Crystal record: ZnPTe3 (R-3)

ZnPTe3 was modelled from MnPTe3 (R-3; itself made from MnPSe3 by substitution) by replacing Mn by Zn.

How was it computed?
Structure relaxed by rev-vdW-DF2 in the program VASP. Also run on that structure: the hybrid HSE03 (VASP).

Computing times, on virtual CPUs of a shared server
Method | k-points | One run
rev-vdW-DF2 (VASP) | 6×6×6 | 2.6 min on 12 CPUs
HSE03 (VASP) | 3×3×3 | 9.2 min on 8 CPUs
One run is the wall time to compute the 10-atom cell from scratch, at fixed geometry with those k-points, plus any analysis of its bands, orbitals and charges, which differs between methods.

The HSE03 k-mesh misses a band edge, which was reached by a step of 0.25 eV along the rev-vdW-DF2 bands. Spin-orbit coupling is left out of the properties listed below, though the crystal holds Te. The formation energy's elemental references include orthorhombic P. In rev-vdW-DF2, the valence edge lies off the points of symmetry and was only roughly located, which at times puts the hole mass 10% or more off.

What does the calculation predict?
Property | Method and value
Band gap (eV) | rev-vdW-DF2 gives 0.49, HSE03 gives 1.06
Formation energy (eV/atom) | rev-vdW-DF2 gives −0.024
Volume per atom (Å³) | rev-vdW-DF2 gives 28.24
Harmonic-mean electron mass (m_e) | rev-vdW-DF2 gives 0.160
Harmonic-mean hole mass (m_e) | rev-vdW-DF2 gives 0.32

In rev-vdW-DF2 the gap is indirect; the valence edge is mainly Te p; the conduction edge is mainly Te p and Zn s.

Where are the atoms?
{"space_group": "R-3 (No. 148, hexagonal axes)", "abc_angstrom": [6.863, 6.863, 20.765], "angles": [90, 90, 120], "sites": [["P", "6c", 0, 0, 0.4455], ["Zn", "6c", 0, 0, 0.1767], ["Te", "18f", 0.3552, 0.0256, 0.2534]]}

Zn has 6 Te at 2.84 to 2.92 Å.